Relaxed structures: SnPbSeTe

Films of SnPbSeTe with (100) faces were cut to different thicknesses. Each has the bulk's composition, and bare surfaces. Indices refer to the conventional cell of the ordered crystal (P4/nmm). The in-plane lattice was held at the bulk's, and all atoms relaxed.

SnPbSeTe (P4/nmm), relaxed in r2SCAN (VASP):
{"group": "P4/nmm", "origin": 2, "cell": {"a": 4.434, "c": 12.594}, "sites": [["Pb", "2c", 0.25, 0.25, 0.8776], ["Se", "2c", 0.25, 0.25, 0.1305], ["Sn", "2c", 0.25, 0.25, 0.3617], ["Te", "2c", 0.25, 0.25, 0.6258]]}

SnPbSeTe (P4/nmm), relaxed in PBEsol (VASP):
{"group": "P4/nmm", "origin": 2, "cell": {"a": 4.373, "c": 12.411}, "sites": [["Pb", "2c", 0.25, 0.25, 0.8802], ["Se", "2c", 0.25, 0.25, 0.1289], ["Sn", "2c", 0.25, 0.25, 0.364], ["Te", "2c", 0.25, 0.25, 0.6234]]}

SnPbSeTe (P4/nmm), relaxed in LDA (SIESTA):
{"group": "P4/nmm", "origin": 2, "cell": {"a": 4.366, "c": 12.39}, "sites": [["Pb", "2c", 0.25, 0.25, 0.8807], ["Se", "2c", 0.25, 0.25, 0.1286], ["Sn", "2c", 0.25, 0.25, 0.3656], ["Te", "2c", 0.25, 0.25, 0.6237]]}

The (100) surface of SnPbSeTe (P4/nmm), 4.4 Å film, relaxed in r2SCAN (VASP):
8
Lattice="4.4341 0 0 0 12.589 0 0 0 15.2124" pbc="T T F"
Pb 1.109 1.449 6.472
Te 1.109 4.738 6.539
Sn 1.109 8.029 6.735
Se 1.109 11.009 6.974
Se 3.326 1.58 8.238
Sn 3.326 4.561 8.477
Te 3.326 7.851 8.673
Pb 3.326 11.14 8.741

The (100) surface of SnPbSeTe (P4/nmm), 4.4 Å film, relaxed in PBEsol (VASP):
8
Lattice="4.3743 0 0 0 12.4011 0 0 0 15.2124" pbc="T T F"
Pb 1.094 1.44 6.54
Te 1.094 4.687 6.453
Sn 1.094 7.877 6.812
Se 1.094 10.832 6.897
Se 3.281 1.569 8.316
Sn 3.281 4.525 8.4
Pb 3.281 10.961 8.672
Te 3.281 7.714 8.76

The (100) surface of SnPbSeTe (P4/nmm), 4.4 Å film, relaxed in LDA (SIESTA):
8
Lattice="4.3659 0 0 0 12.3898 0 0 0 15.2124" pbc="T T F"
Pb 1.091 1.44 6.507
Te 1.091 4.678 6.461
Sn 1.091 7.86 6.791
Se 1.091 10.827 6.908
Se 3.274 1.563 8.304
Sn 3.274 4.529 8.421
Pb 3.274 10.95 8.705
Te 3.274 7.712 8.752

The (100) surface of SnPbSeTe (P4/nmm), 6.6 Å film, relaxed in r2SCAN (VASP):
12
Lattice="4.4341 0 0 0 12.589 0 0 0 17.4249" pbc="T T F"
Te 1.109 4.525 6.521
Sn 1.109 8.275 6.585
Se 1.109 10.808 6.644
Pb 1.109 1.698 6.673
Se 3.326 1.531 8.712
Sn 3.326 4.592 8.712
Te 3.326 7.777 8.712
Pb 3.326 11.049 8.712
Pb 1.109 1.698 10.752
Sn 1.109 8.275 10.84
Se 1.109 10.808 10.781
Te 1.109 4.525 10.904

The (100) surface of SnPbSeTe (P4/nmm), 6.6 Å film, relaxed in PBEsol (VASP):
12
Lattice="4.3743 0 0 0 12.4011 0 0 0 17.4249" pbc="T T F"
Te 1.094 4.492 6.55
Sn 1.094 8.116 6.603
Pb 1.094 1.653 6.702
Se 1.094 10.667 6.66
Se 3.281 1.515 8.712
Sn 3.281 4.526 8.712
Te 3.281 7.657 8.712
Pb 3.281 10.877 8.712
Pb 1.094 1.653 10.723
Sn 1.094 8.116 10.822
Se 1.094 10.667 10.765
Te 1.094 4.492 10.875

The (100) surface of SnPbSeTe (P4/nmm), 6.6 Å film, relaxed in LDA (SIESTA):
12
Lattice="4.3659 0 0 0 12.3898 0 0 0 17.4249" pbc="T T F"
Te 1.091 4.492 6.546
Sn 1.091 8.098 6.589
Pb 1.091 1.641 6.675
Se 1.091 10.673 6.657
Se 3.274 1.498 8.712
Sn 3.274 4.539 8.712
Te 3.274 7.649 8.712
Pb 3.274 10.87 8.712
Pb 1.091 1.641 10.75
Sn 1.091 8.098 10.836
Se 1.091 10.673 10.768
Te 1.091 4.492 10.879

The (100) surface of SnPbSeTe (P4/nmm), 8.8 Å film, relaxed in r2SCAN (VASP):
16
Lattice="4.4341 0 0 0 12.589 0 0 0 19.6373" pbc="T T F"
Te 1.109 4.713 6.313
Pb 1.109 1.564 6.521
Sn 1.109 8.174 6.599
Se 1.109 10.98 6.803
Se 3.326 1.58 8.335
Sn 3.326 4.674 8.281
Te 3.326 7.824 8.547
Pb 3.326 11.104 8.631
Pb 1.109 1.485 11.006
Te 1.109 4.765 11.09
Se 1.109 11.009 11.302
Sn 1.109 7.915 11.357
Se 3.326 1.609 12.835
Sn 3.326 4.415 13.038
Pb 3.326 11.025 13.116
Te 3.326 7.876 13.324

The (100) surface of SnPbSeTe (P4/nmm), 8.8 Å film, relaxed in PBEsol (VASP):
16
Lattice="4.3743 0 0 0 12.4011 0 0 0 19.6373" pbc="T T F"
Te 1.094 4.719 6.32
Pb 1.094 1.49 6.618
Sn 1.094 7.945 6.769
Se 1.094 10.853 6.822
Sn 3.281 4.597 8.297
Se 3.281 1.625 8.433
Te 3.281 7.725 8.745
Pb 3.281 10.94 8.661
Te 1.094 4.676 10.893
Pb 1.094 1.461 10.976
Se 1.094 10.777 11.204
Sn 1.094 7.804 11.34
Se 3.281 1.548 12.816
Sn 3.281 4.456 12.868
Pb 3.281 10.911 13.019
Te 3.281 7.682 13.318

The (100) surface of SnPbSeTe (P4/nmm), 8.8 Å film, relaxed in LDA (SIESTA):
16
Lattice="4.3659 0 0 0 12.3898 0 0 0 19.6373" pbc="T T F"
Te 1.091 4.728 6.323
Pb 1.091 1.492 6.634
Sn 1.091 7.925 6.767
Se 1.091 10.865 6.806
Sn 3.274 4.621 8.308
Se 3.274 1.644 8.474
Pb 3.274 10.944 8.662
Te 3.274 7.742 8.76
Te 1.091 4.648 10.877
Pb 1.091 1.446 10.975
Se 1.091 10.746 11.163
Sn 1.091 7.769 11.329
Se 3.274 1.525 12.831
Sn 3.274 4.465 12.87
Pb 3.274 10.898 13.003
Te 3.274 7.662 13.315
